Relaxed structures: VPtS4

In VPtS4, every V atom was replaced by Nb, Sn or Ta. Each began in the structure of VPtS4, and the atoms and the lattice relaxed within its symmetry.

TaPtS4 (P2/m), held on the lattice of VPtS4, relaxed in PBE+D3(BJ) (GPAW):
{"group": "P2/m", "cell": {"a": 5.107, "b": 3.41, "c": 5.991, "beta": 90.08}, "sites": [["Pt", "1a", 0, 0, 0], ["S", "2m", 0.2823, 0, 0.6711], ["S", "2n", 0.2661, 0.5, 0.1649], ["Ta", "1f", 0, 0.5, 0.5]]}
